Relaxed structures: HgZn2S2Te

In HgZn2S2Te, one S atom in 8 (next to 1 Hg and 3 Zn) was replaced by P, Cl or As. All runs used one cell of 24 atoms, in which the atoms and the lattice relaxed.

HgZn2S2Te (P3m1), relaxed in SG4 (VASP):
{"group": "P3m1", "cell": {"a": 4.08, "c": 10.035}, "sites": [["Hg", "1c", "2/3", "1/3", 0.3302], ["S", "1b", "1/3", "2/3", 0.4229], ["S", "1c", "2/3", "1/3", 0.0769], ["Te", "1a", 0, 0, 0.7534], ["Zn", "1a", 0, 0, 0.0157], ["Zn", "1b", "1/3", "2/3", 0.651]]}

HgZn2S2Te (P3m1), relaxed in r2SCAN+SOC (our DFT code):
{"group": "P3m1", "cell": {"a": 4.109, "c": 10.073}, "sites": [["Hg", "1b", "1/3", "2/3", 0.6693], ["S", "1b", "1/3", "2/3", 0.9223], ["S", "1c", "2/3", "1/3", 0.5772], ["Te", "1a", 0, 0, 0.2476], ["Zn", "1a", 0, 0, 0.9854], ["Zn", "1c", "2/3", "1/3", 0.3482]]}

HgZn2S2Te (P3m1), relaxed in HSE06 (our DFT code):
{"group": "P3m1", "cell": {"a": 4.128, "c": 10.121}, "sites": [["Hg", "1b", "1/3", "2/3", 0.3313], ["S", "1b", "1/3", "2/3", 0.0786], ["S", "1c", "2/3", "1/3", 0.4216], ["Te", "1a", 0, 0, 0.7523], ["Zn", "1a", 0, 0, 0.0144], ["Zn", "1c", "2/3", "1/3", 0.6516]]}

P substituting for S (next to 1 Hg and 3 Zn) in HgZn2S2Te (P3m1), 1 in 8, relaxed in r2SCAN (our DFT code):
{"group": "P3m1", "cell": {"a": 8.129, "c": 10.264}, "sites": [["Hg", "1a", 0, 0, 0.3045], ["Hg", "3d", 0.0085, 0.5043, 0.3284], ["P", "1a", 0, 0, 0.0698], ["S", "1c", "2/3", "1/3", 0.4174], ["S", "3d", 0.1643, 0.3286, 0.4284], ["S", "3d", 0.5001, 0.0003, 0.0794], ["Te", "1b", "1/3", "2/3", 0.7585], ["Te", "3d", 0.3389, 0.1695, 0.7558], ["Zn", "1b", "1/3", "2/3", 0.0208], ["Zn", "1c", "2/3", "1/3", 0.6378], ["Zn", "3d", 0.1661, 0.3323, 0.6496], ["Zn", "3d", 0.3262, 0.1631, 0.0221]]}

P substituting for S (next to 1 Hg and 3 Zn) in HgZn2S2Te (P3m1), 1 in 8, relaxed in PBEsol (our DFT code):
{"group": "P3m1", "cell": {"a": 8.066, "c": 10.173}, "sites": [["Hg", "1a", 0, 0, 0.3059], ["Hg", "3d", 0.0084, 0.5042, 0.3286], ["P", "1a", 0, 0, 0.0696], ["S", "1c", "2/3", "1/3", 0.4157], ["S", "3d", 0.1642, 0.3283, 0.4272], ["S", "3d", 0.5002, 0.0004, 0.0795], ["Te", "1b", "1/3", "2/3", 0.7588], ["Te", "3d", 0.3395, 0.1697, 0.7566], ["Zn", "1b", "1/3", "2/3", 0.0211], ["Zn", "1c", "2/3", "1/3", 0.6369], ["Zn", "3d", 0.166, 0.332, 0.6494], ["Zn", "3d", 0.3272, 0.1636, 0.0226]]}

P substituting for S (next to 1 Hg and 3 Zn) in HgZn2S2Te (P3m1), 1 in 8, relaxed in SG4 (VASP):
{"group": "P3m1", "cell": {"a": 8.061, "c": 10.187}, "sites": [["Hg", "1a", 0, 0, 0.304], ["Hg", "3d", 0.0093, 0.5047, 0.3286], ["P", "1a", 0, 0, 0.0679], ["S", "1c", "2/3", "1/3", 0.4151], ["S", "3d", 0.1637, 0.3273, 0.4275], ["S", "3d", 0.5002, 0.0003, 0.0794], ["Te", "1b", "1/3", "2/3", 0.7593], ["Te", "3d", 0.3401, 0.1701, 0.7574], ["Zn", "1b", "1/3", "2/3", 0.0212], ["Zn", "1c", "2/3", "1/3", 0.6358], ["Zn", "3d", 0.1659, 0.3317, 0.6495], ["Zn", "3d", 0.3278, 0.1639, 0.023]]}

P substituting for S (next to 1 Hg and 3 Zn) in HgZn2S2Te (P3m1), 1 in 8, relaxed in r2SCAN+SOC (our DFT code):
{"group": "P3m1", "cell": {"a": 8.127, "c": 10.237}, "sites": [["Hg", "1a", 0, 0, 0.3059], ["Hg", "3d", 0.008, 0.504, 0.3285], ["P", "1a", 0, 0, 0.071], ["S", "1c", "2/3", "1/3", 0.4165], ["S", "3d", 0.1646, 0.3291, 0.4272], ["S", "3d", 0.5002, 0.0003, 0.0799], ["Te", "1b", "1/3", "2/3", 0.7584], ["Te", "3d", 0.3387, 0.1693, 0.7556], ["Zn", "1b", "1/3", "2/3", 0.0214], ["Zn", "1c", "2/3", "1/3", 0.6377], ["Zn", "3d", 0.1662, 0.3324, 0.649], ["Zn", "3d", 0.3259, 0.1629, 0.0227]]}

P substituting for S (next to 1 Hg and 3 Zn) in HgZn2S2Te (P3m1), 1 in 8, relaxed in HSE06 (our DFT code):
{"group": "P3m1", "cell": {"a": 8.155, "c": 10.315}, "sites": [["Hg", "1a", 0, 0, 0.3069], ["Hg", "3d", 0.0074, 0.5037, 0.329], ["P", "1a", 0, 0, 0.0721], ["S", "1c", "2/3", "1/3", 0.4155], ["S", "3d", 0.1649, 0.3298, 0.4257], ["S", "3d", 0.5001, 0.0001, 0.0811], ["Te", "1b", "1/3", "2/3", 0.7586], ["Te", "3d", 0.3386, 0.1693, 0.7558], ["Zn", "1b", "1/3", "2/3", 0.0222], ["Zn", "1c", "2/3", "1/3", 0.6363], ["Zn", "3d", 0.1661, 0.3322, 0.6473], ["Zn", "3d", 0.3263, 0.1631, 0.0239]]}

P substituting for S (next to 1 Hg and 3 Zn) in HgZn2S2Te (P3m1), 1 in 8, relaxed in LDA (CP2K):
{"group": "P3m1", "cell": {"a": 8.009, "c": 10.089}, "sites": [["Hg", "1a", 0, 0, 0.3075], ["Hg", "3d", 0.0082, 0.5041, 0.328], ["P", "1a", 0, 0, 0.0701], ["S", "1c", "2/3", "1/3", 0.4155], ["S", "3d", 0.1643, 0.3285, 0.4271], ["S", "3d", 0.5002, 0.0005, 0.0788], ["Te", "1b", "1/3", "2/3", 0.7588], ["Te", "3d", 0.3394, 0.1697, 0.7567], ["Zn", "1b", "1/3", "2/3", 0.0214], ["Zn", "1c", "2/3", "1/3", 0.6372], ["Zn", "3d", 0.166, 0.332, 0.6497], ["Zn", "3d", 0.3275, 0.1637, 0.0229]]}

Cl substituting for S (next to 1 Hg and 3 Zn) in HgZn2S2Te (P3m1), 1 in 8, relaxed in r2SCAN (our DFT code):
24
Lattice="4.1516 -7.1907 0 -8.4391 -0.0785 0.0073 0.0088 0.0051 -10.1031" pbc="T T T"
Zn -3.735 -6.937 -10.024
Te -6.357 -3.657 -7.572
Te -4.282 -7.253 -7.5
Te -0.051 -7.219 -7.529
Te -2.137 -3.606 -7.529
Zn -2.159 -6.027 -6.555
Zn 2.032 -5.958 -6.564
Zn -4.279 -2.458 -6.573
Zn -0.003 -2.432 -6.564
S -2.131 -6.011 -4.25
S -4.334 -2.489 -4.254
S 2.048 -5.963 -4.241
S 0 -2.416 -4.241
Hg -2.203 -1.259 -3.905
Hg -4.25 -4.914 -3.373
Hg -6.391 -1.204 -3.373
Hg -0.067 -4.82 -3.306
Cl -2.469 -1.413 -0.782
S -4.25 -4.83 -0.747
S -0.085 -4.83 -0.717
S -6.319 -1.246 -0.747
Zn -0.24 -7.18 -0.062
Zn -2.198 -3.789 -0.062
Zn 2.019 -3.615 -0.112

Cl substituting for S (next to 1 Hg and 3 Zn) in HgZn2S2Te (P3m1), 1 in 8, relaxed in PBEsol (our DFT code):
24
Lattice="4.1186 -7.1336 0 -8.369 -0.0761 0.006 0.0073 0.0042 -10.0184" pbc="T T T"
Zn -3.705 -6.882 -9.946
Te -0.048 -7.162 -7.471
Te -6.302 -3.626 -7.514
Te -2.119 -3.575 -7.471
Te 4.118 -7.121 -7.442
Zn -2.143 -5.98 -6.507
Zn 2.013 -5.909 -6.504
Zn -4.242 -2.436 -6.514
Zn -0.004 -2.416 -6.504
S -2.118 -5.966 -4.213
S 2.03 -5.913 -4.193
S -4.295 -2.467 -4.208
S 0.002 -2.4 -4.193
Hg -2.178 -1.245 -3.847
Hg -4.214 -4.869 -3.341
Hg -0.074 -4.786 -3.278
Hg -6.335 -1.195 -3.341
S -4.221 -4.783 -0.75
Cl -2.441 -1.396 -0.788
S -6.264 -1.245 -0.75
S -0.083 -4.791 -0.718
Zn -0.232 -7.125 -0.074
Zn -2.179 -3.752 -0.074
Zn 2.001 -3.588 -0.125

Cl substituting for S (next to 1 Hg and 3 Zn) in HgZn2S2Te (P3m1), 1 in 8, relaxed in SG4 (VASP):
24
Lattice="4.1151 -7.1276 0 -8.3807 -0.0869 0.0091 0.011 0.0064 -10.0349" pbc="T T T"
Zn -3.668 -6.857 -9.93
Te -0.055 -7.158 -7.479
Te -6.31 -3.63 -7.537
Te -2.122 -3.577 -7.479
Te -4.259 -7.198 -7.431
Zn -2.15 -5.98 -6.502
Zn 2.008 -5.898 -6.515
Zn -4.252 -2.442 -6.525
Zn 0 -2.421 -6.515
S -2.116 -5.96 -4.208
S 2.028 -5.903 -4.204
S -4.312 -2.477 -4.219
S 0.006 -2.401 -4.204
Hg -2.188 -1.251 -3.942
Hg -4.222 -4.88 -3.341
Hg -0.07 -4.779 -3.264
Hg -6.348 -1.197 -3.341
Cl -2.474 -1.415 -0.783
S -4.236 -4.787 -0.746
S -0.098 -4.796 -0.704
S -6.275 -1.256 -0.746
Zn -0.249 -7.134 -0.067
Zn -2.199 -3.757 -0.067
Zn 1.993 -3.588 -0.134

Cl substituting for S (next to 1 Hg and 3 Zn) in HgZn2S2Te (P3m1), 1 in 8, relaxed in r2SCAN+SOC (our DFT code):
24
Lattice="4.1479 -7.1843 0 -8.4267 -0.0756 0.0084 0.0102 0.0059 -10.0845" pbc="T T T"
Zn -3.733 -6.932 -10.012
Te -6.345 -3.65 -7.557
Te -4.276 -7.245 -7.486
Te -0.049 -7.21 -7.514
Te -2.132 -3.603 -7.514
Zn -4.269 -2.452 -6.555
Zn -2.156 -6.021 -6.538
Zn 2.031 -5.951 -6.547
Zn -0.001 -2.431 -6.547
S -2.132 -6.007 -4.232
S 2.046 -5.956 -4.222
S -4.317 -2.48 -4.234
S 0.002 -2.415 -4.222
Hg -2.189 -1.251 -3.9
Hg -4.242 -4.901 -3.369
Hg -6.377 -1.204 -3.369
Hg -0.071 -4.818 -3.304
S -4.244 -4.823 -0.752
Cl -2.457 -1.406 -0.779
S -6.31 -1.245 -0.752
S -0.083 -4.825 -0.724
Zn -0.236 -7.172 -0.067
Zn -2.193 -3.783 -0.067
Zn 2.017 -3.612 -0.12

Cl substituting for S (next to 1 Hg and 3 Zn) in HgZn2S2Te (P3m1), 1 in 8, relaxed in HSE06 (our DFT code):
24
Lattice="4.1736 -7.2289 0 -8.4866 -0.0805 0.0086 0.0104 0.006 -10.1143" pbc="T T T"
Zn -3.75 -6.971 -10.037
Te -6.39 -3.676 -7.58
Te -4.303 -7.29 -7.503
Te -0.056 -7.253 -7.532
Te -2.147 -3.631 -7.532
Zn 2.043 -5.987 -6.567
Zn -4.3 -2.47 -6.575
Zn -0.001 -2.446 -6.567
Zn -2.172 -6.06 -6.534
S -2.154 -6.05 -4.21
S 2.057 -5.993 -4.224
S -4.342 -2.494 -4.237
S 0.001 -2.432 -4.224
Hg -2.199 -1.256 -3.939
Hg -4.284 -4.926 -3.406
Hg -6.42 -1.228 -3.406
Hg -0.072 -4.848 -3.334
S -4.273 -4.859 -0.763
Cl -2.497 -1.428 -0.762
S -6.355 -1.251 -0.763
S -0.089 -4.858 -0.734
Zn -0.246 -7.222 -0.065
Zn -2.215 -3.812 -0.065
Zn 2.028 -3.635 -0.118

Cl substituting for S (next to 1 Hg and 3 Zn) in HgZn2S2Te (P3m1), 1 in 8, relaxed in LDA (CP2K):
24
Lattice="4.0908 -7.0854 0 -8.2893 -0.0622 0.0074 0.009 0.0052 -9.9183" pbc="T T T"
Zn -3.722 -6.86 -9.884
Te -0.039 -7.111 -7.402
Te -6.238 -3.589 -7.434
Te -2.098 -3.545 -7.402
Te -0.015 0.004 -7.38
Zn -2.121 -5.936 -6.461
Zn 2.001 -5.871 -6.438
Zn -4.194 -2.409 -6.442
Zn -0.004 -2.397 -6.438
S -2.094 -5.92 -4.184
S -4.245 -2.438 -4.155
S 2.02 -5.87 -4.147
S 0.006 -2.382 -4.147
Hg -2.145 -1.226 -3.723
Hg -4.161 -4.822 -3.297
Hg -6.267 -1.174 -3.297
Hg -0.07 -4.751 -3.247
Cl -2.36 -1.35 -0.777
S -4.176 -4.735 -0.738
S -0.065 -4.748 -0.71
S -6.2 -1.23 -0.738
Zn -0.207 -7.063 -0.088
Zn -2.14 -3.714 -0.088
Zn 1.996 -3.558 -0.132

As substituting for S (next to 1 Hg and 3 Zn) in HgZn2S2Te (P3m1), 1 in 8, relaxed in r2SCAN (our DFT code):
{"group": "P3m1", "cell": {"a": 8.169, "c": 10.262}, "sites": [["As", "1a", 0, 0, 0.0661], ["Hg", "1a", 0, 0, 0.3093], ["Hg", "3d", 0.0092, 0.5046, 0.3301], ["S", "1c", "2/3", "1/3", 0.4149], ["S", "3d", 0.0001, 0.5, 0.08], ["S", "3d", 0.1652, 0.3304, 0.4296], ["Te", "1b", "1/3", "2/3", 0.7592], ["Te", "3d", 0.3406, 0.1703, 0.7541], ["Zn", "1b", "1/3", "2/3", 0.0199], ["Zn", "1c", "2/3", "1/3", 0.6353], ["Zn", "3d", 0.1665, 0.333, 0.6512], ["Zn", "3d", 0.3366, 0.1683, 0.0201]]}

As substituting for S (next to 1 Hg and 3 Zn) in HgZn2S2Te (P3m1), 1 in 8, relaxed in PBEsol (our DFT code):
{"group": "P3m1", "cell": {"a": 8.109, "c": 10.17}, "sites": [["As", "1a", 0, 0, 0.0654], ["Hg", "1a", 0, 0, 0.3106], ["Hg", "3d", 0.0093, 0.5046, 0.3304], ["S", "1c", "2/3", "1/3", 0.4129], ["S", "3d", 0.0002, 0.5001, 0.0802], ["S", "3d", 0.165, 0.33, 0.4286], ["Te", "1b", "1/3", "2/3", 0.7593], ["Te", "3d", 0.3414, 0.1707, 0.7549], ["Zn", "1b", "1/3", "2/3", 0.0202], ["Zn", "1c", "2/3", "1/3", 0.6341], ["Zn", "3d", 0.1663, 0.3326, 0.6512], ["Zn", "3d", 0.3379, 0.169, 0.0206]]}

As substituting for S (next to 1 Hg and 3 Zn) in HgZn2S2Te (P3m1), 1 in 8, relaxed in SG4 (VASP):
{"group": "P3m1", "cell": {"a": 8.104, "c": 10.182}, "sites": [["As", "1a", 0, 0, 0.0633], ["Hg", "1a", 0, 0, 0.3086], ["Hg", "3d", 0.0104, 0.5052, 0.3306], ["S", "1c", "2/3", "1/3", 0.412], ["S", "3d", 0.0003, 0.5002, 0.0803], ["S", "3d", 0.1644, 0.3289, 0.4289], ["Te", "1b", "1/3", "2/3", 0.7596], ["Te", "3d", 0.3422, 0.1711, 0.7557], ["Zn", "1b", "1/3", "2/3", 0.0202], ["Zn", "1c", "2/3", "1/3", 0.6326], ["Zn", "3d", 0.1661, 0.3322, 0.6514], ["Zn", "3d", 0.3389, 0.1694, 0.0211]]}

As substituting for S (next to 1 Hg and 3 Zn) in HgZn2S2Te (P3m1), 1 in 8, relaxed in r2SCAN+SOC (our DFT code):
{"group": "P3m1", "cell": {"a": 8.168, "c": 10.234}, "sites": [["As", "1a", 0, 0, 0.0676], ["Hg", "1a", 0, 0, 0.3112], ["Hg", "3d", 0.0087, 0.5043, 0.33], ["S", "1c", "2/3", "1/3", 0.4141], ["S", "3d", 0, 0.5, 0.0804], ["S", "3d", 0.1655, 0.3311, 0.4284], ["Te", "1b", "1/3", "2/3", 0.7589], ["Te", "3d", 0.3403, 0.1701, 0.754], ["Zn", "1b", "1/3", "2/3", 0.0204], ["Zn", "1c", "2/3", "1/3", 0.6353], ["Zn", "3d", 0.1665, 0.3331, 0.6507], ["Zn", "3d", 0.3361, 0.168, 0.0207]]}

As substituting for S (next to 1 Hg and 3 Zn) in HgZn2S2Te (P3m1), 1 in 8, relaxed in HSE06 (our DFT code):
{"group": "P3m1", "cell": {"a": 8.194, "c": 10.318}, "sites": [["As", "1a", 0, 0, 0.0688], ["Hg", "1a", 0, 0, 0.3117], ["Hg", "3d", 0.0079, 0.504, 0.3303], ["S", "1c", "2/3", "1/3", 0.4133], ["S", "3d", 0.0002, 0.5001, 0.0816], ["S", "3d", 0.1659, 0.3318, 0.4269], ["Te", "1b", "1/3", "2/3", 0.7592], ["Te", "3d", 0.3402, 0.1701, 0.7542], ["Zn", "1b", "1/3", "2/3", 0.0212], ["Zn", "1c", "2/3", "1/3", 0.6341], ["Zn", "3d", 0.1665, 0.3331, 0.6487], ["Zn", "3d", 0.336, 0.168, 0.022]]}

As substituting for S (next to 1 Hg and 3 Zn) in HgZn2S2Te (P3m1), 1 in 8, relaxed in LDA (CP2K):
{"group": "P3m1", "cell": {"a": 8.051, "c": 10.086}, "sites": [["As", "1a", 0, 0, 0.0665], ["Hg", "1a", 0, 0, 0.3131], ["Hg", "3d", 0.0088, 0.5044, 0.3295], ["S", "1c", "2/3", "1/3", 0.4131], ["S", "3d", 0.0001, 0.5, 0.0794], ["S", "3d", 0.1652, 0.3305, 0.4285], ["Te", "1b", "1/3", "2/3", 0.7594], ["Te", "3d", 0.3409, 0.1705, 0.7548], ["Zn", "1b", "1/3", "2/3", 0.0207], ["Zn", "1c", "2/3", "1/3", 0.6348], ["Zn", "3d", 0.1665, 0.3329, 0.6513], ["Zn", "3d", 0.3377, 0.1688, 0.0205]]}
